Relaxed structures: SnSi3Ge4

One point defect at a time was put into SnSi3Ge4: Ge vacancy (site 6 of 8); Ge vacancy (site 8 of 8). The perfect cell has 48 atoms. Its lattice was held, and the atoms relaxed.

SnSi3Ge4 (Cm), relaxed in PBE (Quantum ESPRESSO):
{"group": "Cm", "cell": {"a": 7.047, "b": 4.069, "c": 26.727, "beta": 95.04}, "sites": [["Ge", "2a", 0.0887, 0.5, 0.7654], ["Ge", "2a", 0.0954, 0, 0.2864], ["Ge", "2a", 0.2154, 0, 0.6459], ["Ge", "2a", 0.2221, 0.5, 0.1666], ["Ge", "2a", 0.3421, 0.5, 0.5262], ["Ge", "2a", 0.349, 0, 0.0475], ["Ge", "2a", 0.4688, 0, 0.4063], ["Ge", "2a", 0.4692, 0.5, 0.9072], ["Si", "2a", 0.1258, 0, 0.3776], ["Si", "2a", 0.2459, 0, 0.7372], ["Si", "2a", 0.2525, 0.5, 0.2579], ["Si", "2a", 0.3726, 0.5, 0.6174], ["Si", "2a", 0.3792, 0, 0.138], ["Si", "2a", 0.4992, 0, 0.4976], ["Sn", "2a", 0.002, 0, 0.0066], ["Sn", "2a", 0.1221, 0.5, 0.8662]]}

A neutral Ge vacancy (site 6 of 8) in SnSi3Ge4 (Cm), 48-atom cell, spin-polarized, relaxed in PBE (Quantum ESPRESSO):
47
Lattice="0 -7.047 0 -6.1029 3.5235 0 2.0343 -1.1745 -26.6235" pbc="T T T"
Sn 0.025 -4.702 -26.474
Sn -2.018 -1.194 -26.474
Sn -4.044 2.335 -26.453
Ge -2.008 1.159 -25.354
Ge -4.053 -2.357 -25.349
Ge 0.014 -2.359 -25.349
Si -4.064 -2.352 -22.931
Si 0.005 -2.351 -22.931
Si -2.027 1.17 -22.934
Ge -2.031 -3.527 -22.145
Ge -4.064 -0.001 -22.145
Ge 0.004 -0.002 -22.142
Si -2.044 -3.519 -19.701
Si -4.077 0.006 -19.701
Si -0.008 0.005 -19.7
Ge -0.01 -4.692 -18.917
Ge -2.044 -1.168 -18.917
Ge -4.079 2.355 -18.911
Si -0.022 -4.686 -16.475
Si -2.056 -1.162 -16.475
Si -4.093 2.363 -16.466
Ge -4.09 -2.329 -15.688
Ge -0.029 -2.34 -15.688
Ge -2.056 1.187 -15.69
Si -4.102 -2.322 -13.244
Si -0.041 -2.334 -13.244
Si -2.071 1.196 -13.248
Ge -2.093 -3.515 -12.458
Ge -4.105 0.046 -12.458
Ge -0.02 0.011 -12.485
Si -2.146 -3.528 -10.003
Si -0.002 0.001 -10.044
Si -4.12 0.099 -10.003
Ge -0.052 -4.678 -9.311
Ge -2.077 -1.14 -9.311
Si -4.147 2.394 -9.173
Si 0.023 -4.727 -6.892
Si -1.998 -1.18 -6.892
Ge -4.015 -2.597 -6.422
Ge 0.241 -2.271 -6.422
Ge -2.143 1.237 -6.285
Sn -4.017 -2.387 -3.703
Sn 0.059 -2.375 -3.703
Sn -1.959 1.131 -3.605
Ge -1.992 -3.544 -2.519
Ge 0.101 -0.058 -2.492
Ge -4.03 -0.026 -2.519

A neutral Ge vacancy (site 8 of 8) in SnSi3Ge4 (Cm), 48-atom cell, spin-polarized, relaxed in PBE (Quantum ESPRESSO):
47
Lattice="0 -7.047 0 -6.1029 3.5235 0 2.0343 -1.1745 -26.6235" pbc="T T T"
Sn -4.063 -4.698 -26.465
Sn 0.003 -4.703 -26.465
Ge -3.932 -2.275 -25.446
Ge -0.116 -2.282 -25.444
Ge -2.03 1.02 -25.446
Si -4.056 -2.341 -23.028
Si -0.014 -2.341 -23.026
Si -2.035 1.16 -23.028
Ge 0.005 -7.044 -22.242
Ge -2.035 -3.529 -22.242
Ge -4.072 0.002 -22.241
Si 0.003 -7.044 -19.8
Si -2.035 -3.528 -19.8
Si -4.074 0.003 -19.799
Ge -0.001 -4.698 -19.016
Ge -2.034 -1.175 -19.025
Ge -4.069 2.35 -19.016
Si -0.002 -4.698 -16.577
Si -2.035 -1.174 -16.583
Si -4.07 2.35 -16.577
Ge -4.068 -2.347 -15.799
Ge 0 -2.349 -15.798
Ge -2.036 1.173 -15.799
Si -4.069 -2.347 -13.358
Si 0 -2.349 -13.358
Si -2.037 1.174 -13.358
Ge -2.035 -3.523 -12.582
Ge -4.069 0 -12.571
Ge 0 0 -12.582
Si -2.037 -3.522 -10.143
Si -4.071 0.002 -10.124
Si -0.002 0.001 -10.143
Ge -4.07 -4.688 -9.36
Ge -0.01 -4.702 -9.36
Ge -2.028 -1.178 -9.361
Si -0.003 -4.694 -6.912
Si -2.042 -1.17 -6.914
Si -4.074 2.35 -6.912
Ge 0.002 -2.35 -6.136
Ge -4.072 -2.337 -6.135
Ge -2.046 1.172 -6.135
Sn -4.064 -1.906 -3.412
Sn -2.415 0.949 -3.412
Sn -5.72 0.953 -3.417
Ge 0.005 -7.048 -2.536
Ge -2.031 -3.527 -2.536
Sn -4.06 -0.005 -0.35
